Relaxed structures: Ag2V2TiS6

Films of Ag2V2TiS6 were cut with (010) or (110) faces. Each has the bulk's composition, and bare surfaces. Indices refer to the conventional cell of the ordered crystal (C2/m). The in-plane lattice was held at the bulk's, and all atoms relaxed.

Ag2V2TiS6 (C2/m), relaxed in PBEsol (GPAW):
{"group": "C2/m", "cell": {"a": 5.652, "b": 9.873, "c": 7.69, "beta": 106.15}, "sites": [["Ag", "4g", 0, 0.1898, 0], ["S", "4i", 0.09, 0.5, 0.2914], ["S", "8j", 0.1003, 0.1753, 0.3162], ["Ti", "2c", 0, 0, 0.5], ["V", "4h", 0, 0.3606, 0.5]]}

The (010) surface of Ag2V2TiS6 (C2/m), 9.9 Å film, relaxed in r2SCAN (VASP):
22
Lattice="7.7301 -0.1465 0 -1.6838 5.5366 0 0 0 21.667" pbc="T T F"
S 4.6 1.922 6.449
S 1.446 3.469 6.449
Ag -0.842 2.768 6.963
V 3.865 -0.073 7.198
Ti 3.023 2.695 8.177
S 2.029 0.481 8.342
S 4.017 4.91 8.342
V 3.865 -0.073 9.673
S 4.555 2.152 10.038
Ag -0.842 2.768 9.989
S 1.491 3.238 10.038
S 2.333 0.47 11.629
S 3.713 4.92 11.629
Ag 0 0 11.678
V 3.023 2.695 11.994
S 4.859 2.141 13.325
S 1.187 3.249 13.325
Ti 3.865 -0.073 13.49
V 3.023 2.695 14.469
Ag 0 0 14.704
S 2.288 0.7 15.218
S 3.759 4.69 15.218

The (010) surface of Ag2V2TiS6 (C2/m), 9.9 Å film, relaxed in PBEsol (GPAW):
22
Lattice="7.6897 0.0013 0 -1.5712 5.4294 0 0 0 21.667" pbc="T T F"
S 4.662 1.979 6.544
S 1.457 3.451 6.544
Ag -0.786 2.715 7.045
V 3.845 0.001 7.227
Ti 3.059 2.715 8.258
S 2.04 0.542 8.399
S 4.079 4.888 8.399
V 3.845 0.001 9.763
S 4.608 2.197 10.06
Ag -0.786 2.715 10.056
S 1.511 3.233 10.06
Ag 0 0 11.611
S 2.296 0.519 11.607
S 3.822 4.912 11.607
V 3.059 2.715 11.904
S 4.864 2.174 13.268
S 1.254 3.257 13.268
Ti 3.845 0.001 13.409
V 3.059 2.715 14.44
Ag 0 0 14.622
S 2.243 0.737 15.123
S 3.876 4.694 15.123

The (110) surface of Ag2V2TiS6 (C2/m), 9.5 Å film, relaxed in r2SCAN (VASP):
22
Lattice="7.7301 -0.0706 0 -0.8419 5.7692 0 0 0 21.6481" pbc="T T F"
S 1.564 1.287 6.271
S 3.442 4.075 6.677
V 1.842 5.501 7.27
Ag 5.536 4.079 7.955
Ti 2.175 2.534 8.214
S 0.269 4.167 8.152
S 3.883 0.937 8.745
Ag 6.183 1.036 9.291
S 0.737 1.417 9.811
V 1.463 5.31 9.799
S 3.05 3.737 10.242
S -0.133 4.262 11.406
S 3.022 0.813 11.837
V 1.454 2.689 11.849
Ag 5.306 1.124 12.357
S -0.124 1.294 12.903
Ti 0.742 5.466 13.434
S 2.648 3.833 13.496
Ag 5.111 3.85 13.694
V 1.075 2.499 14.378
S -0.525 3.925 14.971
S 2.194 0.944 15.377

The (110) surface of Ag2V2TiS6 (C2/m), 9.5 Å film, relaxed in PBEsol (GPAW):
22
Lattice="7.6897 0.0006 0 -0.7856 5.6339 0 0 0 21.6481" pbc="T T F"
S 1.613 1.32 6.319
S 3.536 3.986 6.776
V 1.913 5.387 7.305
Ag 5.541 3.947 8.178
S 0.31 4.108 8.208
Ti 2.207 2.518 8.31
S 3.868 0.891 8.83
Ag 6.138 1.078 9.359
S 0.721 1.406 9.811
V 1.495 5.177 9.885
S 3.148 3.658 10.291
S -0.174 4.191 11.357
S 3.039 0.809 11.837
V 1.479 2.671 11.764
Ag 5.312 1.137 12.289
S -0.108 1.324 12.818
Ti 0.767 5.33 13.338
S 2.664 3.741 13.441
Ag 5.122 3.902 13.47
V 1.061 2.462 14.344
S 7.128 3.863 14.872
S 2.147 0.895 15.329
